Relaxed structures: Sc4RhPd3

Films of Sc4RhPd3 with (110) faces were cut to different thicknesses. Each has the bulk's composition, and bare surfaces. The in-plane lattice was held at the bulk's, and all atoms relaxed.

Sc4RhPd3 (P4/mmm), relaxed in PBEsol:
{"group": "P4/mmm", "cell": {"a": 3.218, "c": 13.222}, "sites": [["Pd", "1d", 0.5, 0.5, 0.5], ["Pd", "2h", 0.5, 0.5, 0.2472], ["Rh", "1c", 0.5, 0.5, 0], ["Sc", "2g", 0, 0, 0.1209], ["Sc", "2g", 0, 0, 0.3733]]}

The (110) surface of Sc4RhPd3 (P4/mmm), 4.5 Å film, relaxed in r2SCAN:
16
Lattice="13.3196 0 0 0 4.5894 0 0 0 15.2663" pbc="T T F"
Sc 1.563 2.295 6.472
Sc 4.977 2.295 6.452
Sc 8.342 2.295 6.452
Sc 11.756 2.295 6.472
Rh 0 0 6.71
Pd 3.312 0 6.727
Pd 6.66 0 6.735
Pd 10.008 0 6.727
Pd 3.312 2.295 8.54
Pd 6.66 2.295 8.531
Pd 10.008 2.295 8.54
Rh 0 2.295 8.556
Sc 1.563 0 8.795
Sc 4.977 0 8.814
Sc 8.342 0 8.814
Sc 11.756 0 8.795

The (110) surface of Sc4RhPd3 (P4/mmm), 4.5 Å film, relaxed in PBEsol:
16
Lattice="13.2218 0 0 0 4.5503 0 0 0 15.2663" pbc="T T F"
Sc 1.555 2.275 6.471
Sc 4.939 2.275 6.452
Sc 8.283 2.275 6.452
Sc 11.667 2.275 6.471
Rh 0 0 6.723
Pd 3.289 0 6.739
Pd 6.611 0 6.747
Pd 9.933 0 6.739
Rh 0 2.275 8.543
Pd 3.289 2.275 8.528
Pd 6.611 2.275 8.519
Pd 9.933 2.275 8.528
Sc 1.555 0 8.795
Sc 4.939 0 8.814
Sc 8.283 0 8.814
Sc 11.667 0 8.795

The (110) surface of Sc4RhPd3 (P4/mmm), 6.8 Å film, relaxed in r2SCAN:
24
Lattice="13.3196 0 0 0 4.5894 0 0 0 17.5326" pbc="T T F"
Sc 4.992 2.295 6.439
Sc 8.328 2.295 6.439
Sc 1.577 2.295 6.469
Sc 11.743 2.295 6.469
Rh 0 0 6.677
Pd 3.311 0 6.661
Pd 6.66 0 6.668
Pd 10.008 0 6.661
Sc 1.581 0 8.766
Sc 4.977 0 8.766
Sc 8.342 0 8.766
Sc 11.738 0 8.766
Rh 0 2.295 8.766
Pd 3.311 2.295 8.766
Pd 6.66 2.295 8.766
Pd 10.009 2.295 8.766
Rh 0 0 10.855
Pd 3.311 0 10.871
Pd 6.66 0 10.864
Pd 10.008 0 10.871
Sc 1.577 2.295 11.064
Sc 4.992 2.295 11.093
Sc 8.328 2.295 11.093
Sc 11.743 2.295 11.064

The (110) surface of Sc4RhPd3 (P4/mmm), 6.8 Å film, relaxed in PBEsol:
24
Lattice="13.2218 0 0 0 4.5503 0 0 0 17.5326" pbc="T T F"
Sc 1.567 2.275 6.482
Sc 4.951 2.275 6.457
Sc 8.271 2.275 6.457
Sc 11.655 2.275 6.482
Rh 0 0 6.69
Pd 3.286 0 6.677
Pd 6.611 0 6.685
Pd 9.935 0 6.677
Sc 1.57 0 8.766
Sc 4.937 0 8.766
Sc 8.285 0 8.766
Sc 11.652 0 8.766
Rh 0 2.275 8.766
Pd 3.284 2.275 8.766
Pd 6.611 2.275 8.766
Pd 9.938 2.275 8.766
Rh 0 0 10.843
Pd 6.611 0 10.848
Pd 3.286 0 10.856
Pd 9.935 0 10.856
Sc 1.567 2.275 11.051
Sc 4.951 2.275 11.075
Sc 8.271 2.275 11.075
Sc 11.655 2.275 11.051

The (110) surface of Sc4RhPd3 (P4/mmm), 9.1 Å film, relaxed in r2SCAN:
32
Lattice="13.3196 0 0 0 4.5894 0 0 0 19.7989" pbc="T T F"
Sc 1.566 2.295 6.426
Sc 4.973 2.295 6.401
Sc 8.347 2.295 6.401
Sc 11.754 2.295 6.426
Rh 0 0 6.7
Pd 3.317 0 6.669
Pd 6.66 0 6.682
Pd 10.003 0 6.669
Rh 0 2.295 8.738
Pd 3.307 2.295 8.698
Pd 6.66 2.295 8.702
Pd 10.012 2.295 8.698
Sc 1.586 0 8.757
Sc 4.968 0 8.758
Sc 8.351 0 8.758
Sc 11.734 0 8.757
Sc 1.586 2.295 11.042
Sc 4.968 2.295 11.041
Sc 8.351 2.295 11.041
Sc 11.734 2.295 11.042
Rh 0 0 11.061
Pd 3.307 0 11.101
Pd 6.66 0 11.097
Pd 10.012 0 11.101
Rh 0 2.295 13.099
Pd 3.317 2.295 13.13
Pd 6.66 2.295 13.117
Pd 10.003 2.295 13.13
Sc 1.566 0 13.373
Sc 4.973 0 13.398
Sc 8.347 0 13.398
Sc 11.754 0 13.373

The (110) surface of Sc4RhPd3 (P4/mmm), 9.1 Å film, relaxed in PBEsol:
32
Lattice="13.2218 0 0 0 4.5503 0 0 0 19.7989" pbc="T T F"
Sc 4.936 2.275 6.424
Sc 8.286 2.275 6.424
Sc 1.559 2.275 6.45
Sc 11.663 2.275 6.45
Rh 0 0 6.722
Pd 3.291 0 6.695
Pd 6.611 0 6.71
Pd 9.931 0 6.695
Rh 0 2.275 8.741
Pd 3.283 2.275 8.701
Pd 6.611 2.275 8.707
Pd 9.939 2.275 8.701
Sc 1.577 0 8.771
Sc 4.932 0 8.773
Sc 8.29 0 8.773
Sc 11.644 0 8.771
Sc 1.577 2.275 11.028
Sc 4.932 2.275 11.026
Sc 8.29 2.275 11.026
Sc 11.644 2.275 11.028
Rh 0 0 11.058
Pd 3.283 0 11.098
Pd 6.611 0 11.092
Pd 9.939 0 11.098
Rh 0 2.275 13.076
Pd 3.291 2.275 13.104
Pd 6.611 2.275 13.089
Pd 9.931 2.275 13.104
Sc 1.559 0 13.349
Sc 11.663 0 13.349
Sc 4.936 0 13.374
Sc 8.286 0 13.374

The (110) surface of Sc4RhPd3 (P4/mmm), 11.3 Å film, relaxed in r2SCAN:
40
Lattice="13.3196 0 0 0 4.5894 0 0 0 22.0652" pbc="T T F"
Sc 1.556 2.295 6.409
Sc 4.969 2.295 6.387
Sc 8.351 2.295 6.387
Sc 11.763 2.295 6.409
Pd 3.312 0 6.644
Pd 10.007 0 6.644
Rh 0 0 6.684
Pd 6.66 0 6.656
Sc 1.582 0 8.735
Sc 4.967 0 8.727
Sc 8.353 0 8.727
Sc 11.737 0 8.735
Pd 3.298 2.295 8.717
Pd 6.66 2.295 8.706
Pd 10.021 2.295 8.717
Rh 0 2.295 8.761
Rh 0 0 11.033
Pd 3.31 0 11.033
Pd 6.66 0 11.033
Pd 10.009 0 11.033
Sc 1.59 2.295 11.033
Sc 4.968 2.295 11.033
Sc 8.352 2.295 11.033
Sc 11.73 2.295 11.033
Sc 1.582 0 13.331
Sc 4.967 0 13.338
Sc 8.353 0 13.338
Sc 11.737 0 13.331
Rh 0 2.295 13.304
Pd 3.298 2.295 13.348
Pd 10.021 2.295 13.348
Pd 6.66 2.295 13.359
Rh 0 0 15.381
Pd 3.312 0 15.421
Pd 6.66 0 15.41
Pd 10.007 0 15.421
Sc 1.556 2.295 15.656
Sc 4.969 2.295 15.678
Sc 8.351 2.295 15.678
Sc 11.763 2.295 15.656

The (110) surface of Sc4RhPd3 (P4/mmm), 11.3 Å film, relaxed in PBEsol:
40
Lattice="13.2218 0 0 0 4.5503 0 0 0 22.0652" pbc="T T F"
Sc 1.55 2.275 6.444
Sc 4.932 2.275 6.421
Sc 8.29 2.275 6.421
Sc 11.671 2.275 6.444
Rh 0 0 6.714
Pd 3.287 0 6.679
Pd 6.611 0 6.692
Pd 9.935 0 6.679
Pd 3.276 2.275 8.732
Pd 6.611 2.275 8.719
Pd 9.946 2.275 8.732
Sc 1.573 0 8.755
Sc 4.931 0 8.751
Sc 8.291 0 8.751
Sc 11.648 0 8.755
Rh 0 2.275 8.776
Rh 0 0 11.033
Pd 3.284 0 11.033
Pd 6.611 0 11.033
Pd 9.937 0 11.033
Sc 1.581 2.275 11.033
Sc 4.933 2.275 11.033
Sc 8.289 2.275 11.033
Sc 11.641 2.275 11.033
Sc 1.573 0 13.31
Sc 4.931 0 13.315
Sc 8.291 0 13.315
Sc 11.648 0 13.31
Rh 0 2.275 13.29
Pd 3.276 2.275 13.334
Pd 6.611 2.275 13.346
Pd 9.946 2.275 13.334
Rh 0 0 15.351
Pd 3.287 0 15.386
Pd 6.611 0 15.374
Pd 9.935 0 15.386
Sc 1.55 2.275 15.621
Sc 4.932 2.275 15.645
Sc 8.29 2.275 15.645
Sc 11.671 2.275 15.621
